Relaxed structures: In2AlF6

In In2AlF6, every In atom was replaced by Ga or Tl. Each began in the structure of In2AlF6, and the atoms and the lattice relaxed within its symmetry.

In2AlF6 (C2/m), relaxed in PBEsol (GPAW):
{"group": "C2/m", "cell": {"a": 7.855, "b": 7.218, "c": 4.8, "beta": 113.11}, "sites": [["Al", "2a", 0, 0, 0], ["F", "4i", 0.1424, 0, 0.7818], ["F", "8j", 0.153, 0.1721, 0.2542], ["In", "4i", 0.1269, 0.5, 0.3401]]}

Tl2AlF6 (C2/m), unstable to distortion according to a learned potential, relaxed in r2SCAN (VASP):
{"group": "C2/m", "cell": {"a": 6.772, "b": 7.352, "c": 5.832, "beta": 112.94}, "sites": [["Al", "2a", 0, 0, 0], ["F", "4i", 0.2333, 0.5, 0.0105], ["F", "8j", 0.0882, 0.1695, 0.245], ["Tl", "4i", 0.1352, 0.5, 0.3532]]}
